Orthorhombic NiCuAl from first principles

The starting structure is a calculated one from the Alexandria database (agm003608202).

How was it computed?
We optimised the atoms and lattice with plane-wave r2SCAN in our DFT code, keeping the symmetry. We then ran the hybrid HSE06 (our DFT code) on the result. For comparison we relaxed it with PBEsol (our DFT code) and the machine-learned potential SevenNet-l3i5.

Computing times, on virtual CPUs of a shared AMD EPYC server
Method | k-points | One run
r2SCAN (our DFT code) | 12×10×12 | 89 s on 1 CPU
r2SCAN (GPAW) | 12×10×12 | not given
PBEsol (our DFT code) | 12×10×12 | 71 s on 1 CPU
r2SCAN (our DFT code, second run) | 12×10×12 | 48 s on 1 CPU
HSE06 (our DFT code) | 11×10×11 | 41 s on 12 CPUs
HSEsol (our DFT code) | 11×10×11 | 43 s on 12 CPUs
SevenNet-l3i5 | n/a | under 1 s on 1 CPU
One run is the wall time to compute the 6-atom cell from scratch, at fixed geometry with those k-points, plus any analysis of its bands, orbitals and charges, which differs between methods.

The properties listed below are for a state with no moment on Ni. HSE06 tends to make a metal's bands too wide and its moments too large, so a GGA is often nearer to measurement. The density of states is a broadened average over interpolated bands, and can be 20% or more from the value at the Fermi level itself.

Where are the atoms?
data_NiCuAl
_symmetry_space_group_name_H-M 'Cmcm'
_symmetry_Int_Tables_number 63
_cell_length_a 3.067
_cell_length_b 11.836
_cell_length_c 3.86
_cell_angle_alpha 90
_cell_angle_beta 90
_cell_angle_gamma 90
loop_
_atom_site_label
_atom_site_fract_x
_atom_site_fract_y
_atom_site_fract_z
Al1 0 0.5867 0.25
Ni1 0 0.077 0.75
Cu1 0 0.2529 0.25

What does the calculation predict?
Property | r2SCAN | HSE06 | PBEsol | SevenNet-l3i5
Formation energy (eV/atom) | −0.415 | n/a | −0.420 | −0.443
Volume per atom (Å³) | 11.68 | n/a | 11.63 | 11.99
Bulk modulus (GPa) | n/a | n/a | 169 | 150
Density of states at E_F (states/eV per atom) | 0.28 | 0.21 | 0.28 | n/a
Shear modulus (GPa) | n/a | n/a | 60 | 41
Debye temperature from elasticity (K) | n/a | n/a | 430 | 358
Highest phonon at Γ (cm⁻¹) | n/a | n/a | 343 | 345

It has no band gap in r2SCAN. It has none in HSE06 or HSEsol either. The force field EAM has no result, as it relaxes the parent to another structure.

What is known of its stability?
At 0 K, PBEsol finds no imaginary vibration at the zone centre.